Relaxed structures: GeSi7

Hydrostatic pressure was applied to GeSi7. The atoms and the lattice relaxed at each pressure.

GeSi7 (Amm2), at 1.5 GPa, relaxed in PBEsol (VASP):
{"group": "Amm2", "cell": {"a": 3.843, "b": 7.683, "c": 10.854}, "sites": [["Ge", "2b", 0.5, 0, 0.375], ["Si", "2a", 0, 0, 0.2473], ["Si", "2a", 0, 0, 0.7502], ["Si", "2b", 0.5, 0, 0.875], ["Si", "4d", 0, 0.2499, 0.625], ["Si", "4e", 0.5, 0.2473, 0.0013]]}

GeSi7 (Amm2), at 3 GPa, relaxed in PBEsol (VASP):
{"group": "Amm2", "cell": {"a": 3.824, "b": 7.645, "c": 10.8}, "sites": [["Ge", "2b", 0.5, 0, 0.375], ["Si", "2a", 0, 0, 0.2473], ["Si", "2a", 0, 0, 0.7502], ["Si", "2b", 0.5, 0, 0.875], ["Si", "4d", 0, 0.2499, 0.625], ["Si", "4e", 0.5, 0.2473, 0.0013]]}

GeSi7 (Amm2), at 4.5 GPa, relaxed in PBEsol (VASP):
{"group": "Amm2", "cell": {"a": 3.806, "b": 7.609, "c": 10.749}, "sites": [["Ge", "2b", 0.5, 0, 0.375], ["Si", "2a", 0, 0, 0.2473], ["Si", "2a", 0, 0, 0.7502], ["Si", "2b", 0.5, 0, 0.875], ["Si", "4d", 0, 0.2498, 0.625], ["Si", "4e", 0.5, 0.2473, 0.0013]]}

GeSi7 (Amm2), at 6 GPa, relaxed in PBEsol (VASP):
{"group": "Amm2", "cell": {"a": 3.789, "b": 7.575, "c": 10.701}, "sites": [["Ge", "2b", 0.5, 0, 0.375], ["Si", "2a", 0, 0, 0.2473], ["Si", "2a", 0, 0, 0.7502], ["Si", "2b", 0.5, 0, 0.875], ["Si", "4d", 0, 0.2498, 0.625], ["Si", "4e", 0.5, 0.2473, 0.0013]]}
